FeCoPtNi (Cm)

This crystal was built from FePt2Ni (Pmm2; itself made from RuIr by substitution) by replacing 50% of the Pt by Co in an ordered pattern.

PBEsol: plane-wave DFT (VASP), gave the structure
PET-OMat-S: machine-learned potential, relaxed for itself
TPSS: meta-GGA DFT (VASP), at the PBEsol geometry

Computing times, on virtual CPUs of a shared server
Method | k-points | One run
PBEsol (VASP) | 8×8×8 | 3.1 min on 12 CPUs
TPSS (VASP) | 8×8×8 | 8.7 min on 16 CPUs
PET-OMat-S | n/a | under 1 s on 1 CPU
One run is the wall time to compute the 8-atom cell from scratch, at fixed geometry with those k-points, plus any analysis of its bands, orbitals and charges, which differs between methods.

The spins were started parallel, and another order may lie lower.

data_FeCoPtNi
_symmetry_space_group_name_H-M 'Cm'
_symmetry_Int_Tables_number 8
_cell_length_a 5.127
_cell_length_b 8.266
_cell_length_c 5.142
_cell_angle_alpha 90
_cell_angle_beta 118.78
_cell_angle_gamma 90
loop_
_atom_site_label
_atom_site_fract_x
_atom_site_fract_y
_atom_site_fract_z
Fe1 0.4992 0.2437 0.5079
Ni1 0.4964 0.2548 0
Co1 0.1677 0 0.3294
Pt1 0.6703 0 0.3253
Pt2 0.1703 0 0.8313
Co2 0.6672 0 0.8315

At 0 K, PET-OMat-S finds no imaginary vibration in a supercell of 64 atoms. Its PBEsol energy of mixing from FePt2Ni and FeCo2Ni in the Pmm2 structure is −16 meV/atom.

Property | Method and value
Formation energy (eV/atom) | PBEsol gives −0.064, PET-OMat-S gives −0.077
Spin moment per atom (μB) | PBEsol gives 1.32, TPSS gives 1.33
Volume per atom (Å³) | PBEsol gives 11.93, PET-OMat-S gives 12.46
Bulk modulus (GPa) | PET-OMat-S gives 155

It has no band gap in PBEsol, and the states at the Fermi level are mainly Co d, Ni d and Fe d. The force field EAM has no result, as it relaxes the crystal to another structure.

A sample of this composition has been made, with a cell that fits Fm-3m (Kitagawa, 2022).